Relaxed structures: MgTe

Sheets with different numbers of (0001) layers were taken from layered MgTe, stacked as in the bulk. Each sheet stands free in vacuum, and its atoms and in-plane lattice relaxed.

A sheet of MgTe (R-3m), 4 layers, relaxed in HSE06+D3 (VASP):
16
Lattice="4.6117 0 0 -2.3058 3.9938 0 0 0 37.9412" pbc="T T F"
Te 0 2.663 6.448
Mg 0 0 7.24
Mg 0 2.663 9.332
Te 0 0 10.121
Te 2.306 1.331 13.588
Mg 0 2.663 14.371
Mg 2.306 1.331 16.468
Te 0 2.663 17.251
Te 0 0 20.691
Mg 2.306 1.331 21.473
Mg 0 0 23.57
Te 2.306 1.331 24.353
Te 0 2.663 27.82
Mg 0 0 28.609
Mg 0 2.663 30.701
Te 0 0 31.493

A sheet of MgTe (R-3m), 4 layers, relaxed in rVV10 (our DFT code):
16
Lattice="4.6704 0 0 -2.3352 4.0447 0 0 0 37.9412" pbc="T T F"
Te 0 2.696 6.491
Mg 0 0 7.288
Mg 0 2.696 9.418
Te 0 0 10.222
Te 2.335 1.348 13.567
Mg 0 2.696 14.371
Mg 2.335 1.348 16.497
Te 0 2.696 17.301
Te 0 0 20.64
Mg 2.335 1.348 21.444
Mg 0 0 23.57
Te 2.335 1.348 24.375
Te 0 2.696 27.719
Mg 0 0 28.523
Mg 0 2.696 30.653
Te 0 0 31.45

A sheet of MgTe (R-3m), 4 layers, relaxed in r2SCAN+D3(BJ) (our DFT code):
16
Lattice="4.6231 0 0 -2.3115 4.0037 0 0 0 37.9412" pbc="T T F"
Te 0 2.669 6.492
Mg 0 0 7.276
Mg 0 2.669 9.377
Te 0 0 10.16
Te 2.312 1.335 13.596
Mg 0 2.669 14.377
Mg 2.312 1.335 16.478
Te 0 2.669 17.258
Te 0 0 20.683
Mg 2.312 1.335 21.463
Mg 0 0 23.565
Te 2.312 1.335 24.345
Te 0 2.669 27.781
Mg 0 0 28.564
Mg 0 2.669 30.666
Te 0 0 31.449
